Relaxed structures: BiO2

The crystal structure of BiO2 was changed from C2/c to rutile or anatase. The composition was held, and the atoms and the lattice relaxed within each structure's symmetry.

BiO2 (P42/mnm), unstable to distortion according to a learned potential, relaxed in r2SCAN (VASP):
{"group": "P4_2/mnm", "cell": {"a": 5.109, "c": 3.542}, "sites": [["Bi", "2a", 0, 0, 0], ["O", "4f", 0.1922, 0.8078, 0.5]]}

BiO2 (P42/mnm), unstable to distortion according to a learned potential, relaxed in PBEsol (VASP):
{"group": "P4_2/mnm", "cell": {"a": 5.108, "c": 3.532}, "sites": [["Bi", "2a", 0, 0, 0], ["O", "4f", 0.1924, 0.8076, 0.5]]}

BiO2 (I41/amd), unstable to distortion according to a learned potential, relaxed in r2SCAN (VASP):
{"group": "I4_1/amd", "origin": 2, "cell": {"a": 4.25, "c": 11.695}, "sites": [["Bi", "4a", 0, 0.25, 0.875], ["O", "8e", 0, 0.25, 0.0695]]}

BiO2 (I41/amd), unstable to distortion according to a learned potential, relaxed in PBEsol (VASP):
{"group": "I4_1/amd", "origin": 2, "cell": {"a": 4.242, "c": 11.705}, "sites": [["Bi", "4a", 0, 0.25, 0.875], ["O", "8e", 0, 0.25, 0.0689]]}

BiO2 (I41/amd), unstable to distortion according to a learned potential, relaxed in BEEF-vdW (VASP):
{"group": "I4_1/amd", "origin": 2, "cell": {"a": 4.31, "c": 11.886}, "sites": [["Bi", "4a", 0, 0.25, 0.875], ["O", "8e", 0, 0.25, 0.0692]]}

BiO2 (I41/amd), unstable to distortion according to a learned potential, relaxed in LDA (SIESTA):
{"group": "I4_1/amd", "origin": 2, "cell": {"a": 4.264, "c": 11.754}, "sites": [["Bi", "4a", 0, 0.25, 0.875], ["O", "8e", 0, 0.25, 0.0682]]}
